Relaxed structures: TaCo3

In TaCo3, one Ta atom in 8 was replaced by Sc, Zr or Nb. All runs used one cell of 32 atoms, in which the atoms and the lattice relaxed.

Sc substituting for Ta in TaCo3 (Pm-3m), 1 in 8, relaxed in PBEsol:
{"group": "Pm-3m", "cell": {"a": 7.186}, "sites": [["Co", "12i", 0, 0.2526, 0.2526], ["Co", "12j", 0.2505, 0.2505, 0.5], ["Sc", "1a", 0, 0, 0], ["Ta", "1b", 0.5, 0.5, 0.5], ["Ta", "3c", 0, 0.5, 0.5], ["Ta", "3d", 0, 0, 0.5]]}

Zr substituting for Ta in TaCo3 (Pm-3m), 1 in 8, relaxed in PBEsol:
{"group": "Pm-3m", "cell": {"a": 7.196}, "sites": [["Co", "12i", 0, 0.2535, 0.2535], ["Co", "12j", 0.2505, 0.2505, 0.5], ["Ta", "1b", 0.5, 0.5, 0.5], ["Ta", "3c", 0, 0.5, 0.5], ["Ta", "3d", 0, 0, 0.5], ["Zr", "1a", 0, 0, 0]]}

Nb substituting for Ta in TaCo3 (Pm-3m), 1 in 8, relaxed in PBEsol:
{"group": "Pm-3m", "cell": {"a": 7.178}, "sites": [["Co", "12i", 0, 0.2499, 0.2499], ["Co", "12j", 0.25, 0.25, 0.5], ["Nb", "1a", 0, 0, 0], ["Ta", "1b", 0.5, 0.5, 0.5], ["Ta", "3c", 0, 0.5, 0.5], ["Ta", "3d", 0, 0, 0.5]]}
